Relaxed structures: ZrTiO4

In ZrTiO4, every Ti atom was replaced by Si, Ge or Hf. Each began in the structure of ZrTiO4, and the atoms and the lattice relaxed within its symmetry.

ZrSiO4 (P2/c), unstable to distortion according to a learned potential, relaxed in PBEsol (Quantum ESPRESSO):
{"group": "P2/c", "cell": {"a": 5.291, "b": 5.362, "c": 5.326, "beta": 117.33}, "sites": [["O", "4g", 0.2358, 0.1472, 0.6888], ["O", "4g", 0.3128, 0.3956, 0.3438], ["Si", "2f", 0.5, 0.3797, 0.75], ["Zr", "2e", 0, 0.1419, 0.25]]}

ZrGeO4 (P2/c), relaxed in PBEsol (Quantum ESPRESSO):
{"group": "P2/c", "cell": {"a": 5.436, "b": 5.464, "c": 5.645, "beta": 118.21}, "sites": [["Ge", "2f", 0.5, 0.3837, 0.75], ["O", "4g", 0.2201, 0.1401, 0.6713], ["O", "4g", 0.308, 0.3859, 0.3472], ["Zr", "2e", 0, 0.1293, 0.25]]}

ZrSiO4 (P2/c), held on the lattice of ZrTiO4, relaxed in PBEsol (Quantum ESPRESSO):
{"group": "P2/c", "cell": {"a": 5.475, "b": 5.493, "c": 5.754, "beta": 117.86}, "sites": [["O", "4g", 0.2287, 0.1523, 0.6637], ["O", "4g", 0.3145, 0.3958, 0.3382], ["Si", "2f", 0.5, 0.3839, 0.75], ["Zr", "2e", 0, 0.1442, 0.25]]}
